Ni7GaAs2 (I4/mmm)

The starting structure is a calculated one from the Alexandria database (agm005870738).

Structure relaxed by r2SCAN in our DFT code. Also run on that structure: the hybrid HSE06 (our DFT code). Relaxed separately: PBEsol (our DFT code).

Computing times, on virtual CPUs of a shared AMD EPYC server
Method | k-points | One run
r2SCAN (our DFT code) | 8×8×8 | 76 s on 1 CPU
r2SCAN (VASP) | 8×8×8 | not given
PBEsol (our DFT code) | 8×8×8 | 44 s on 1 CPU
r2SCAN+rVV10 (our DFT code) | 8×8×8 | 54 s on 1 CPU
HSE06 (our DFT code) | 8×8×8 | 77 s on 12 CPUs
One run is the wall time to compute the 10-atom cell from scratch, at fixed geometry with those k-points, plus any analysis of its bands, orbitals and charges, which differs between methods.

The properties listed below are for a state with no moment on Ni. HSE06 tends to make a metal's bands too wide and its moments too large, so a GGA is often nearer to measurement. The density of states is a broadened average over interpolated bands, and can be 20% or more from the value at the Fermi level itself.

Property | Method and value
Formation energy (eV/atom) | r2SCAN gives −0.253, PBEsol gives −0.283
Volume per atom (Å³) | r2SCAN gives 12.32, PBEsol gives 12.19
Bulk modulus (GPa) | PBEsol gives 187
Density of states at E_F (states/eV per atom) | r2SCAN gives 0.44, HSE06 gives 0.26, PBEsol gives 0.47
Shear modulus (GPa) | PBEsol gives 67
Debye temperature from elasticity (K) | PBEsol gives 405

It has no band gap in r2SCAN, and the states at the Fermi level are mainly Ni d. It has none in HSE06 either.

At 0 K, PBEsol finds no imaginary vibration at the zone centre.

The crystal is tetragonal (I4/mmm). Its primitive cell in JSON:
{"lattice_angstrom": [[0.0, -3.6307, 0.0], [-3.6307, 0.0, 0.0], [1.8153, -1.8153, -9.3433]], "species": ["Ni", "Ni", "Ni", "Ni", "Ni", "Ni", "Ni", "Ga", "As", "As"], "fractional": [[0.0, 0.0, 0.0], [0.75, 0.75, 0.5], [0.25, 0.25, 0.5], [0.5919, 0.9081, 0.8162], [0.4081, 0.0919, 0.1838], [0.0919, 0.4081, 0.8162], [0.9081, 0.5919, 0.1838], [0.5, 0.5, 0.0], [0.1696, 0.8304, 0.6608], [0.8304, 0.1696, 0.3392]]}